Relaxed structures: AgInHfS4

One point defect at a time was put into AgInHfS4: Hf vacancy; Ag-on-Hf antisite. The perfect cell has 56 atoms. Its lattice was held, and the atoms relaxed.

AgInHfS4 (Imma), relaxed in r2SCAN:
{"group": "Imma", "cell": {"a": 7.491, "b": 7.606, "c": 11.049}, "sites": [["Ag", "4e", 0, 0.25, 0.622], ["Hf", "4c", 0.25, 0.25, 0.25], ["In", "4a", 0, 0, 0], ["S", "8h", 0, 0.0214, 0.2473], ["S", "8i", 0.2346, 0.25, 0.0168]]}

AgInHfS4 (Imma), relaxed in PBEsol:
{"group": "Imma", "cell": {"a": 7.397, "b": 7.543, "c": 10.955}, "sites": [["Ag", "4e", 0, 0.25, 0.6227], ["Hf", "4c", 0.25, 0.25, 0.25], ["In", "4a", 0, 0, 0], ["S", "8h", 0, 0.0197, 0.2488], ["S", "8i", 0.2372, 0.25, 0.0161]]}

AgInHfS4 (Imma), relaxed in r2SCAN+rVV10:
{"group": "Imma", "cell": {"a": 7.458, "b": 7.573, "c": 10.992}, "sites": [["Ag", "4e", 0, 0.25, 0.6224], ["Hf", "4c", 0.25, 0.25, 0.25], ["In", "4a", 0, 0, 0], ["S", "8h", 0, 0.0204, 0.2472], ["S", "8i", 0.2354, 0.25, 0.0163]]}

A neutral Hf vacancy in AgInHfS4 (Imma), 56-atom cell, relaxed in r2SCAN:
{"group": "C2/m", "cell": {"a": 14.981, "b": 15.213, "c": 13.348, "beta": 124.14}, "sites": [["Ag", "4i", 0.0626, 0.5, 0.8678], ["Ag", "4i", 0.0634, 0, 0.8747], ["Ag", "8j", 0.0629, 0.2517, 0.3731], ["Hf", "2c", 0, 0, 0.5], ["Hf", "4e", 0.25, 0.25, 0], ["Hf", "4g", 0, 0.2474, 0], ["Hf", "4i", 0.2485, 0.5, 0.5031], ["In", "8j", 0.2382, 0.3762, 0.7327], ["In", "8j", 0.2495, 0.1252, 0.749], ["S", "4i", 0.1238, 0, 0.7339], ["S", "4i", 0.1305, 0.5, 0.7399], ["S", "4i", 0.1376, 0, 0.2662], ["S", "4i", 0.1408, 0.5, 0.2652], ["S", "8j", 0.1253, 0.1152, 0.5049], ["S", "8j", 0.1255, 0.3642, 0.0024], ["S", "8j", 0.1258, 0.2482, 0.2336], ["S", "8j", 0.1271, 0.1364, 0.0031], ["S", "8j", 0.1322, 0.3836, 0.4997], ["S", "8j", 0.1395, 0.2483, 0.767]]}

A neutral Hf vacancy in AgInHfS4 (Imma), 56-atom cell, relaxed in PBEsol:
{"group": "C2/m", "cell": {"a": 14.793, "b": 15.086, "c": 13.218, "beta": 124.03}, "sites": [["Ag", "4i", 0.0633, 0.5, 0.8689], ["Ag", "4i", 0.0636, 0, 0.8755], ["Ag", "8j", 0.0637, 0.2505, 0.3732], ["Hf", "2c", 0, 0, 0.5], ["Hf", "4e", 0.25, 0.25, 0], ["Hf", "4g", 0, 0.2461, 0], ["Hf", "4i", 0.2498, 0.5, 0.5043], ["In", "8j", 0.2346, 0.3763, 0.7285], ["In", "8j", 0.2495, 0.3748, 0.2496], ["S", "4i", 0.1227, 0, 0.7344], ["S", "4i", 0.1241, 0.5, 0.7343], ["S", "4i", 0.1368, 0, 0.265], ["S", "4i", 0.1394, 0.5, 0.2649], ["S", "8j", 0.1237, 0.3646, 0.0001], ["S", "8j", 0.1252, 0.1161, 0.5041], ["S", "8j", 0.1257, 0.2468, 0.2343], ["S", "8j", 0.1277, 0.135, 0.0031], ["S", "8j", 0.128, 0.3843, 0.4944], ["S", "8j", 0.1376, 0.248, 0.7664]]}

A neutral Hf vacancy in AgInHfS4 (Imma), 56-atom cell, relaxed in r2SCAN+rVV10:
{"group": "C2/m", "cell": {"a": 14.917, "b": 15.146, "c": 13.284, "beta": 124.16}, "sites": [["Ag", "4i", 0.0631, 0.5, 0.8684], ["Ag", "4i", 0.0633, 0, 0.8752], ["Ag", "8j", 0.0635, 0.2517, 0.374], ["Hf", "2c", 0, 0, 0.5], ["Hf", "4e", 0.25, 0.25, 0], ["Hf", "4g", 0, 0.2472, 0], ["Hf", "4i", 0.2478, 0.5, 0.5031], ["In", "8j", 0.2378, 0.3764, 0.7333], ["In", "8j", 0.2497, 0.1252, 0.7491], ["S", "4i", 0.1237, 0, 0.7344], ["S", "4i", 0.1271, 0.5, 0.7367], ["S", "4i", 0.1374, 0, 0.2656], ["S", "4i", 0.14, 0.5, 0.2646], ["S", "8j", 0.1251, 0.3645, 0.002], ["S", "8j", 0.1257, 0.1155, 0.5048], ["S", "8j", 0.1258, 0.2479, 0.2342], ["S", "8j", 0.1279, 0.1356, 0.0046], ["S", "8j", 0.1299, 0.3842, 0.499], ["S", "8j", 0.1386, 0.2479, 0.7666]]}

A neutral Ag-on-Hf antisite in AgInHfS4 (Imma), 56-atom cell, spin-polarized, relaxed in r2SCAN:
{"group": "C2/m", "cell": {"a": 14.981, "b": 15.213, "c": 13.348, "beta": 124.14}, "sites": [["Ag", "2d", 0, 0.5, 0.5], ["Ag", "4i", 0.0607, 0.5, 0.8691], ["Ag", "4i", 0.0647, 0, 0.8746], ["Ag", "8j", 0.0596, 0.2558, 0.3737], ["Hf", "2c", 0, 0, 0.5], ["Hf", "4e", 0.25, 0.25, 0], ["Hf", "4g", 0, 0.2504, 0], ["Hf", "4i", 0.2469, 0, 0.4958], ["In", "8j", 0.2495, 0.3758, 0.7488], ["In", "8j", 0.2498, 0.3753, 0.2508], ["S", "4i", 0.1246, 0, 0.7328], ["S", "4i", 0.1303, 0.5, 0.74], ["S", "4i", 0.1371, 0, 0.2657], ["S", "4i", 0.1418, 0.5, 0.2687], ["S", "8j", 0.1245, 0.25, 0.2346], ["S", "8j", 0.1255, 0.1155, 0.5018], ["S", "8j", 0.1258, 0.3646, 0.002], ["S", "8j", 0.1265, 0.1361, 0.0038], ["S", "8j", 0.1271, 0.3872, 0.5056], ["S", "8j", 0.1417, 0.2482, 0.7679]]}

A neutral Ag-on-Hf antisite in AgInHfS4 (Imma), 56-atom cell, spin-polarized, relaxed in PBEsol (doubtful):
{"group": "C2/m", "cell": {"a": 14.793, "b": 15.086, "c": 13.218, "beta": 124.03}, "sites": [["Ag", "2d", 0, 0.5, 0.5], ["Ag", "4i", 0.0615, 0.5, 0.8688], ["Ag", "4i", 0.0658, 0, 0.8761], ["Ag", "8j", 0.0594, 0.2555, 0.3743], ["Hf", "2c", 0, 0, 0.5], ["Hf", "4e", 0.25, 0.25, 0], ["Hf", "4g", 0, 0.2502, 0], ["Hf", "4i", 0.2457, 0, 0.495], ["In", "8j", 0.2492, 0.3755, 0.2502], ["In", "8j", 0.2493, 0.3757, 0.7477], ["S", "4i", 0.1237, 0, 0.7336], ["S", "4i", 0.1281, 0.5, 0.7376], ["S", "4i", 0.1348, 0, 0.2646], ["S", "4i", 0.1402, 0.5, 0.2681], ["S", "8j", 0.1232, 0.2499, 0.2351], ["S", "8j", 0.1246, 0.3653, 0.9996], ["S", "8j", 0.1247, 0.1167, 0.5007], ["S", "8j", 0.1264, 0.135, 0.0033], ["S", "8j", 0.1266, 0.3868, 0.5038], ["S", "8j", 0.1404, 0.2479, 0.7674]]}

A neutral Ag-on-Hf antisite in AgInHfS4 (Imma), 56-atom cell, spin-polarized, relaxed in r2SCAN+rVV10:
{"group": "C2/m", "cell": {"a": 14.917, "b": 15.146, "c": 13.284, "beta": 124.16}, "sites": [["Ag", "2d", 0, 0.5, 0.5], ["Ag", "4i", 0.0609, 0.5, 0.8696], ["Ag", "4i", 0.0651, 0, 0.8751], ["Ag", "8j", 0.0597, 0.2556, 0.3742], ["Hf", "2c", 0, 0, 0.5], ["Hf", "4e", 0.25, 0.25, 0], ["Hf", "4g", 0, 0.2504, 0], ["Hf", "4i", 0.247, 0, 0.4957], ["In", "8j", 0.2494, 0.3758, 0.7488], ["In", "8j", 0.2496, 0.3753, 0.2509], ["S", "4i", 0.1246, 0, 0.7333], ["S", "4i", 0.1296, 0.5, 0.7397], ["S", "4i", 0.1365, 0, 0.265], ["S", "4i", 0.1411, 0.5, 0.2683], ["S", "8j", 0.1243, 0.2499, 0.2351], ["S", "8j", 0.1255, 0.116, 0.5017], ["S", "8j", 0.1258, 0.3651, 0.002], ["S", "8j", 0.1266, 0.1356, 0.004], ["S", "8j", 0.1269, 0.3868, 0.5056], ["S", "8j", 0.1411, 0.2481, 0.7674]]}
